Relaxed structures: Ta4N5

The amount of Sb in Ta4N5 was varied, by putting it in place of one Ta atom in cells of 36 and 9 atoms. In each cell the atoms and the lattice relaxed.

Ta4N5 (I4/m), relaxed in HSE06:
{"group": "I4/m", "cell": {"a": 6.838, "c": 4.259}, "sites": [["N", "2a", 0, 0, 0], ["N", "8h", 0.0913, 0.3084, 0.5], ["Ta", "8h", 0.1053, 0.2832, 0]]}

Sb substituting for Ta in Ta4N5 (I4/m), 6.25% Sb, relaxed in r2SCAN:
36
Lattice="6.9306 0.0103 4.2747 0.0102 6.8981 -4.2747 -6.9306 -0.0103 4.2747" pbc="T T T"
N 0.628 4.787 -2.125
N -2.146 6.245 -2.136
N 0.009 0.012 0
Ta -0.805 1.93 0
N 1.24 2.806 0
N -1.33 4.082 0
Ta 0.713 4.948 0
N -4.127 5.585 0
N 2.809 5.572 0
Ta -1.952 6.172 0
Ta 4.977 6.189 0
N 0.015 6.896 0
Ta -5.422 2.778 2.042
N 2.221 0.674 2.148
Ta -2.696 1.479 2.116
N -0.62 2.143 2.138
N -3.444 3.415 2.138
N 3.486 3.425 2.136
Ta -1.505 4.179 2.129
Ta 5.425 4.189 2.146
N 0.628 4.787 2.125
Ta 2.751 5.366 2.112
N -2.146 6.245 2.136
Ta 4.235 1.489 2.159
Ta 1.509 2.788 2.232
Ta -4.18 5.355 2.163
Sb -4.938 0.74 4.275
Ta 1.967 0.722 4.275
N -2.77 1.301 4.275
N 4.056 1.321 4.275
Ta -0.69 1.941 4.275
N 1.371 2.809 4.275
N -1.327 4.049 4.275
Ta 0.643 4.93 4.275
N 2.221 0.674 6.401
N -0.62 2.143 6.411

Sb substituting for Ta in Ta4N5 (I4/m), 6.25% Sb, relaxed in PBEsol:
36
Lattice="6.887 0.006 4.27 0.006 6.855 -4.27 -6.887 -0.006 4.27" pbc="T T T"
N 0.627 4.773 -2.122
N -2.12 6.208 -2.132
Ta -0.802 1.948 0
N 1.233 2.811 0
N -1.344 4.062 0
Ta 0.704 4.921 0
N -4.096 5.528 0
N 2.791 5.509 0
Ta -1.95 6.137 0
Ta 4.912 6.135 0
N 6.868 6.853 0
Ta -2.684 1.47 2.122
Ta 4.203 1.476 2.148
N -0.613 2.109 2.133
Ta -5.401 2.758 2.05
N -3.427 3.402 2.137
N 3.46 3.408 2.133
Ta -1.481 4.148 2.127
Ta 5.406 4.154 2.143
N 0.627 4.773 2.122
Ta 2.734 5.342 2.112
N -2.12 6.208 2.132
N 2.197 0.656 2.155
Ta 1.486 2.764 2.22
Ta -4.153 5.336 2.158
N 0.003 0.014 4.27
Sb -4.933 0.729 4.27
Ta 1.978 0.713 4.27
N -2.745 1.307 4.27
N 4.041 1.33 4.27
Ta -0.679 1.969 4.27
N 1.397 2.782 4.27
N -1.356 4.034 4.27
Ta 0.65 4.864 4.27
N 2.197 0.656 6.385
N -0.613 2.109 6.407

Sb substituting for Ta in Ta4N5 (I4/m), 25% Sb, relaxed in r2SCAN:
9
Lattice="0 0 -4.242 -3.5309 -3.4644 2.121 -3.6443 3.5789 -2.121" pbc="T T T"
N -7.154 0.129 -4.242
Sb -5.165 0.807 -4.242
N -3.007 1.384 -4.242
Ta -4.377 -1.546 -2.121
N -2.265 -0.732 -2.121
N -4.843 0.85 -2.121
Ta -2.764 1.372 -2.121
N -4.295 -1.194 0
Ta -2.006 -0.497 0

Sb substituting for Ta in Ta4N5 (I4/m), 25% Sb, relaxed in PBEsol:
9
Lattice="0 0 -4.2684 -3.4984 -3.4184 2.1342 -3.6521 3.5734 -2.1342" pbc="T T T"
N -0.042 0.008 -4.268
Sb -5.169 0.835 -4.268
N -2.94 1.406 -4.268
Ta -4.324 -1.464 -2.134
N -2.232 -0.668 -2.134
N -4.841 0.846 -2.134
Ta -2.773 1.393 -2.134
N -4.232 -1.219 0
Ta -2.049 -0.518 0

Sb substituting for Ta in Ta4N5 (I4/m), 25% Sb, relaxed in HSE06:
9
Lattice="0 0 -4.227 -3.5085 -3.4507 2.1135 -3.6076 3.5509 -2.1135" pbc="T T T"
N -7.075 0.119 -4.227
Sb -5.115 0.793 -4.227
N -3.008 1.369 -4.227
Ta -4.351 -1.542 -2.113
N -2.231 -0.75 -2.113
N -4.808 0.828 -2.113
Ta -2.74 1.36 -2.113
N -4.263 -1.176 0
Ta -1.989 -0.499 0
